Relaxed structures: Cu2Al3

A uniaxial stress strained Cu2Al3 along [1-100]. Positive strain is tensile. The atoms and the rest of the lattice relaxed, so that the only stress is the imposed one.

Cu2Al3 (P-3m1), relaxed in vdW-DF-cx (SIESTA):
{"group": "P-3m1", "cell": {"a": 4.133, "c": 5.04}, "sites": [["Al", "1a", 0, 0, 0], ["Al", "2d", "1/3", "2/3", 0.6479], ["Cu", "2d", "1/3", "2/3", 0.1574]]}

Cu2Al3 (P-3m1), +0.8% uniaxial strain along [1-100], relaxed in r2SCAN (VASP):
{"group": "C2/m", "cell": {"a": 7.155, "b": 4.082, "c": 4.987, "beta": 90.32}, "sites": [["Al", "2a", 0, 0, 0], ["Al", "4i", 0.1652, 0.5, 0.3502], ["Cu", "4i", 0.168, 0.5, 0.8404]]}

Cu2Al3 (P-3m1), +0.8% uniaxial strain along [1-100], relaxed in PBEsol (VASP):
{"group": "C2/m", "cell": {"a": 7.158, "b": 4.081, "c": 4.984, "beta": 90.39}, "sites": [["Al", "2a", 0, 0, 0], ["Al", "4i", 0.165, 0.5, 0.3515], ["Cu", "4i", 0.1683, 0.5, 0.8427]]}

Cu2Al3 (P-3m1), +0.8% uniaxial strain along [1-100], relaxed in vdW-DF-cx (SIESTA):
{"group": "C2/m", "cell": {"a": 7.217, "b": 4.115, "c": 5.036, "beta": 90.39}, "sites": [["Al", "2a", 0, 0, 0], ["Al", "4i", 0.1649, 0.5, 0.3523], ["Cu", "4i", 0.1681, 0.5, 0.843]]}

Cu2Al3 (P-3m1), +1.6% uniaxial strain along [1-100], relaxed in r2SCAN (VASP):
{"group": "C2/m", "cell": {"a": 7.212, "b": 4.067, "c": 4.984, "beta": 90.64}, "sites": [["Al", "2a", 0, 0, 0], ["Al", "4i", 0.1636, 0.5, 0.3503], ["Cu", "4i", 0.1696, 0.5, 0.8407]]}

Cu2Al3 (P-3m1), +1.6% uniaxial strain along [1-100], relaxed in PBEsol (VASP):
{"group": "C2/m", "cell": {"a": 7.215, "b": 4.066, "c": 4.979, "beta": 90.75}, "sites": [["Al", "2a", 0, 0, 0], ["Al", "4i", 0.1633, 0.5, 0.3517], ["Cu", "4i", 0.1699, 0.5, 0.843]]}

Cu2Al3 (P-3m1), +1.6% uniaxial strain along [1-100], relaxed in vdW-DF-cx (SIESTA):
{"group": "C2/m", "cell": {"a": 7.274, "b": 4.096, "c": 5.031, "beta": 90.81}, "sites": [["Al", "2a", 0, 0, 0], ["Al", "4i", 0.1629, 0.5, 0.3525], ["Cu", "4i", 0.1699, 0.5, 0.8435]]}

Cu2Al3 (P-3m1), +2.4% uniaxial strain along [1-100], relaxed in r2SCAN (VASP):
{"group": "C2/m", "cell": {"a": 7.269, "b": 4.052, "c": 4.981, "beta": 90.97}, "sites": [["Al", "2a", 0, 0, 0], ["Al", "4i", 0.1618, 0.5, 0.3505], ["Cu", "4i", 0.1714, 0.5, 0.8408]]}

Cu2Al3 (P-3m1), +2.4% uniaxial strain along [1-100], relaxed in PBEsol (VASP):
{"group": "C2/m", "cell": {"a": 7.272, "b": 4.05, "c": 4.975, "beta": 91.1}, "sites": [["Al", "2a", 0, 0, 0], ["Al", "4i", 0.1614, 0.5, 0.3518], ["Cu", "4i", 0.1719, 0.5, 0.8431]]}

Cu2Al3 (P-3m1), +2.4% uniaxial strain along [1-100], relaxed in vdW-DF-cx (SIESTA):
{"group": "C2/m", "cell": {"a": 7.332, "b": 4.074, "c": 5.029, "beta": 91.32}, "sites": [["Al", "2a", 0, 0, 0], ["Al", "4i", 0.1604, 0.5, 0.3524], ["Cu", "4i", 0.1724, 0.5, 0.8432]]}

Cu2Al3 (P-3m1), +2.4% uniaxial strain along [1-100], other dimensions held, relaxed in r2SCAN (VASP):
{"group": "C2/m", "cell": {"a": 7.269, "b": 4.098, "c": 4.99, "beta": 90.0}, "sites": [["Al", "2a", 0, 0, 0], ["Al", "4i", 0.1637, 0.5, 0.3504], ["Cu", "4i", 0.1694, 0.5, 0.8409]]}

Cu2Al3 (P-3m1), +2.4% uniaxial strain along [1-100], other dimensions held, relaxed in PBEsol (VASP):
{"group": "C2/m", "cell": {"a": 7.272, "b": 4.1, "c": 4.987, "beta": 90.0}, "sites": [["Al", "2a", 0, 0, 0], ["Al", "4i", 0.1637, 0.5, 0.3517], ["Cu", "4i", 0.1694, 0.5, 0.8435]]}

Cu2Al3 (P-3m1), +2.4% uniaxial strain along [1-100], other dimensions held, relaxed in vdW-DF-cx (SIESTA):
{"group": "C2/m", "cell": {"a": 7.331, "b": 4.134, "c": 5.04, "beta": 90.0}, "sites": [["Al", "2a", 0, 0, 0], ["Al", "4i", 0.1631, 0.5, 0.3525], ["Cu", "4i", 0.1696, 0.5, 0.8439]]}
